Relaxed structures: Sc4TiIn5

Films of Sc4TiIn5 with (110) faces were cut to different thicknesses. Each has the bulk's composition, and bare surfaces. The in-plane lattice was held at the bulk's, and all atoms relaxed.

The (110) surface of Sc4TiIn5 (P4/mmm), 4.4 Å film, spin-polarized, relaxed in r2SCAN:
20
Lattice="21.7686 0 0 0 4.451 0 0 0 15.207" pbc="T T F"
Sc 4.293 2.226 6.417
Sc 8.687 2.226 6.429
Sc 13.081 2.226 6.429
Sc 17.476 2.226 6.417
In 2.143 0 6.498
In 19.626 0 6.498
In 6.503 0 6.555
In 10.884 0 6.554
In 15.266 0 6.555
Ti 0 2.226 6.756
Ti 0 0 8.451
In 2.143 2.226 8.709
In 6.503 2.226 8.652
In 10.884 2.226 8.653
In 15.266 2.226 8.652
In 19.626 2.226 8.709
Sc 4.293 0 8.79
Sc 8.687 0 8.778
Sc 13.081 0 8.778
Sc 17.476 0 8.79

The (110) surface of Sc4TiIn5 (P4/mmm), 4.4 Å film, spin-polarized, relaxed in PBEsol:
20
Lattice="21.4121 0 0 0 4.414 0 0 0 15.207" pbc="T T F"
Sc 4.216 2.207 6.424
Sc 8.541 2.207 6.433
Sc 12.871 2.207 6.433
Sc 17.196 2.207 6.424
In 2.088 0 6.489
In 19.324 0 6.489
In 6.386 0 6.556
In 10.706 0 6.557
In 15.026 0 6.556
Ti 0 2.207 6.752
Ti 0 0 8.455
In 2.088 2.207 8.718
In 6.386 2.207 8.651
In 10.706 2.207 8.65
In 15.026 2.207 8.651
In 19.324 2.207 8.718
Sc 4.216 0 8.783
Sc 8.541 0 8.774
Sc 12.871 0 8.774
Sc 17.196 0 8.783

The (110) surface of Sc4TiIn5 (P4/mmm), 6.6 Å film, spin-polarized, relaxed in r2SCAN:
30
Lattice="21.7686 0 0 0 4.451 0 0 0 17.414" pbc="T T F"
In 6.508 0 6.427
In 10.884 0 6.437
In 15.261 0 6.427
Sc 4.306 2.226 6.407
Sc 8.697 2.226 6.399
Sc 13.071 2.226 6.399
Sc 17.463 2.226 6.407
In 2.08 0 6.472
In 19.688 0 6.472
Ti 0 2.226 6.786
Ti 0 0 8.707
Sc 4.339 0 8.707
Sc 8.693 0 8.707
Sc 13.076 0 8.707
Sc 17.429 0 8.707
In 2.183 2.226 8.707
In 6.512 2.226 8.707
In 10.884 2.226 8.707
In 15.257 2.226 8.707
In 19.586 2.226 8.707
Ti 0 2.226 10.628
In 2.08 0 10.942
In 19.688 0 10.942
In 6.508 0 10.987
In 10.884 0 10.977
In 15.261 0 10.987
Sc 4.306 2.226 11.007
Sc 8.697 2.226 11.015
Sc 13.071 2.226 11.015
Sc 17.463 2.226 11.007

The (110) surface of Sc4TiIn5 (P4/mmm), 6.6 Å film, spin-polarized, relaxed in PBEsol:
30
Lattice="21.4121 0 0 0 4.414 0 0 0 17.414" pbc="T T F"
In 2 0 6.45
In 19.412 0 6.45
Sc 4.199 2.207 6.419
Sc 8.541 2.207 6.428
Sc 12.871 2.207 6.428
Sc 17.213 2.207 6.419
In 6.367 0 6.452
In 10.706 0 6.466
In 15.045 0 6.452
Ti 0 2.207 6.806
Ti 0 0 8.707
Sc 4.229 0 8.707
Sc 8.536 0 8.707
Sc 12.876 0 8.707
Sc 17.183 0 8.707
In 2.128 2.207 8.707
In 6.38 2.207 8.707
In 10.706 2.207 8.707
In 15.032 2.207 8.707
In 19.284 2.207 8.707
Ti 0 2.207 10.608
In 10.706 0 10.948
In 2 0 10.964
In 6.367 0 10.962
In 15.045 0 10.962
In 19.412 0 10.964
Sc 4.199 2.207 10.995
Sc 8.541 2.207 10.986
Sc 12.871 2.207 10.986
Sc 17.213 2.207 10.995
